Co2Pb5 (R-3m)

This crystal was built from Pt2Sn5 (R-3m) by replacing Sn by Pb, then replacing Pt by Co.

The geometry is from r2SCAN (500 eV cutoff) under symmetry constraints. Values from the hybrid HSE06 and PBEsol follow a separate relaxation.

Computing times, on virtual CPUs of a shared Intel Xeon server
Method | k-points | One run
r2SCAN | 9×9×9 | 3.7 min on 1 CPU
PBEsol | 9×9×9 | 2.5 min on 1 CPU
r2SCAN (second run) | 9×9×9 | 1.9 min on 1 CPU
HSE06 | 7×7×7 | 1.8 min on 8 CPUs
PBEsol+DMFT (w2dynamics) | 8×8×8 | not given
One run is the wall time to compute the 7-atom cell from scratch, at fixed geometry with those k-points, plus any analysis of its bands, orbitals and charges, which differs between methods. DMFT's k-points and times are for primitive cells, which can have fewer atoms, and one run covers its bands and all the iterations of its loop.

A machine-learned potential finds that this structure, once disturbed, distorts and gains at least 85 meV per atom. The properties listed below are for a state with no moment on Co. HSE06 tends to make a metal's bands too wide and its moments too large, so a GGA is often nearer to measurement. The density of states is a broadened average over interpolated bands, and can be 20% or more from the value at the Fermi level itself.

Property | Method and value
Formation energy (eV/atom) | r2SCAN gives 0.349, HSE06 gives 0.468, PBEsol gives 0.292
Volume per atom (Å³) | r2SCAN gives 23.86, HSE06 gives 23.41, PBEsol gives 23.35
Bulk modulus (GPa) | r2SCAN gives 68, PBEsol gives 70
Density of states at E_F (states/eV per atom) | r2SCAN gives 0.61, HSE06 gives 0.40, PBEsol gives 0.67
Shear modulus (GPa) | r2SCAN gives 23, PBEsol gives 25
Debye temperature from elasticity (K) | r2SCAN gives 165, PBEsol gives 170

It has no band gap in r2SCAN. It has none in HSE06 either. The force field EAM has no result, as its cell changes shape by over a third as it relaxes. Dynamical mean-field theory (PBEsol+DMFT in w2dynamics; U = 7.3 eV and J = 0.88 eV on Co d) describes the paramagnet at 600 K. Such results depend on U and J. The paramagnet is a Fermi liquid. It has a mass enhancement of 1.4 and no large unscreened d moment.

At 0 K, PBEsol finds no imaginary vibration at the zone centre, though the machine-learned potential MACE-MPA-0 finds a vibration that is very soft or unstable. In r2SCAN it is unstable against its elements.

data_Co2Pb5
_symmetry_space_group_name_H-M 'R-3m'
_symmetry_Int_Tables_number 166
_cell_length_a 4.611
_cell_length_b 4.611
_cell_length_c 27.211
_cell_angle_alpha 90
_cell_angle_beta 90
_cell_angle_gamma 120
loop_
_atom_site_label
_atom_site_fract_x
_atom_site_fract_y
_atom_site_fract_z
Pb1 0 0 0
Pb2 0 0 0.1998
Pb3 0 0 0.4004
Co1 0 0 0.0987